Tetragonal K2MgF2Cl2 from first principles

The starting structure is that of K2MgCl4 (I4/mmm), with half of the Cl replaced by F in one ordered arrangement.

Method
PBEsol: plane-wave DFT (Quantum ESPRESSO), gave the structure
PBE0@PBE: hybrid DFT (GPAW), at the PBEsol geometry
PET-MAD-S 1.6: machine-learned potential, relaxed for itself

Computing times, on virtual CPUs of a shared server
Method | k-points | One run
PBEsol (Quantum ESPRESSO) | 5×5×5 | not given
r2SCAN+D3(BJ) (GPAW) | 5×5×5 | 12 min on 2 CPUs
PBE0@PBE (GPAW) | 3×3×3 | 2.2 min on 2 CPUs
PET-MAD-S 1.6 | n/a | under 1 s on 1 CPU
One run is the wall time to compute the 7-atom cell from scratch, at fixed geometry with those k-points, plus any analysis of its bands, orbitals and charges, which differs between methods.

A machine-learned potential finds that this structure, once disturbed, distorts and gains at least 67 meV per atom. The PBE0@PBE k-mesh misses a band edge, which was reached by a step of 0.19 eV along the PBEsol bands.

Properties
Property | Method and value
Band gap (eV) | PBEsol gives 5.05, PBE0@PBE gives 7.15
Formation energy (eV/atom) | PBEsol gives −2.460, PET-MAD-S 1.6 gives −2.702
Volume per atom (Å³) | PBEsol gives 22.99, PET-MAD-S 1.6 gives 23.27
Bulk modulus (GPa) | PET-MAD-S 1.6 gives 28
Harmonic-mean electron mass (m_e) | PBEsol gives 0.503
Harmonic-mean hole mass (m_e) | PBEsol gives 1.64

In PBEsol the gap is indirect; the valence edge is mainly Cl p.

Stability
At 0 K, PET-MAD-S 1.6 finds it unstable, with imaginary vibration at the zone centre (down to 46i cm⁻¹).

Structure
data_K2MgF2Cl2
_symmetry_space_group_name_H-M 'I4/mmm'
_symmetry_Int_Tables_number 139
_cell_length_a 5.079
_cell_length_b 5.079
_cell_length_c 12.477
_cell_angle_alpha 90
_cell_angle_beta 90
_cell_angle_gamma 90
loop_
_atom_site_label
_atom_site_fract_x
_atom_site_fract_y
_atom_site_fract_z
F1 0 0 0.1522
Mg1 0 0 0
Cl1 0 0.5 0
K1 0 0 0.3482